Relaxed structures: HfPtGe2

Films of HfPtGe2 were cut with (010) or (100) faces. Each has the bulk's composition, and bare surfaces. Indices refer to the conventional cell of the ordered crystal (Pmn21). The in-plane lattice was held at the bulk's, and all atoms relaxed.

The (010) surface of HfPtGe2 (Pmn21), 11.7 Å film, relaxed in PBE (GPAW):
16
Lattice="3.856 0 0 0 6.4816 0 0 0 23.3437" pbc="T T F"
Ge 0 3.971 6.588
Hf 0 0.915 7.107
Pt 1.928 5.348 7.556
Ge 1.928 2.62 8.21
Ge 0 6.049 9.335
Pt 0 2.103 10.153
Hf 1.928 4.354 10.32
Ge 1.928 0.567 11.07
Ge 0 3.808 12.274
Hf 0 1.113 13.023
Pt 1.928 5.343 13.191
Ge 1.928 2.808 14.008
Ge 0 5.861 15.134
Pt 0 2.107 15.788
Hf 1.928 4.156 16.237
Ge 1.928 0.731 16.755
